Crystal record: RhCu2Al (P4/mmm)

RhCu2Al was derived from NiCu2Al (P2/m; itself made from Al by substitution) by replacing Ni by Rh.

We optimised the atoms and lattice with plane-wave PBE in GPAW, keeping the symmetry. For comparison we relaxed it with revTPSS (VASP) and PBEsol (VASP).

Computing times, on virtual CPUs of a shared server
Method | k-points | One run
PBE (GPAW) | 9×13×9 | 1.6 min on 2 CPUs
PBEsol (VASP) | 9×13×9 | not given
revTPSS (VASP) | 9×13×9 | not given
One run is the wall time to compute the 4-atom cell from scratch, at fixed geometry with those k-points, plus any analysis of its bands, orbitals and charges, which differs between methods.

The cell's proportions changed by 70% as it relaxed. The density of states is a broadened average over interpolated bands, and can be 20% or more from the value at the Fermi level itself. The Fermi velocity is from interpolated bands, which at times puts it 10 to 20% too low.

data_RhCu2Al
_symmetry_space_group_name_H-M 'P4/mmm'
_symmetry_Int_Tables_number 123
_cell_length_a 3.622
_cell_length_b 3.622
_cell_length_c 3.969
_cell_angle_alpha 90
_cell_angle_beta 90
_cell_angle_gamma 90
loop_
_atom_site_label
_atom_site_fract_x
_atom_site_fract_y
_atom_site_fract_z
Al1 0.5 0.5 0.5
Rh1 0 0 0.5
Cu1 0 0.5 0

Property | PBE | revTPSS | PBEsol
Formation energy (eV/atom) | −0.430 | −0.434 | −0.440
Volume per atom (Å³) | 13.02 | 12.39 | 12.43
Density of states at E_F (states/eV per atom) | 0.25 | 0.24 | 0.24
Mean Fermi velocity (10⁵ m/s) | 6.3 | 6.5 | 6.4

It has no band gap in PBE. The machine-learned potential MACE-MPA-0 has no result, as it relaxes the parent to another structure.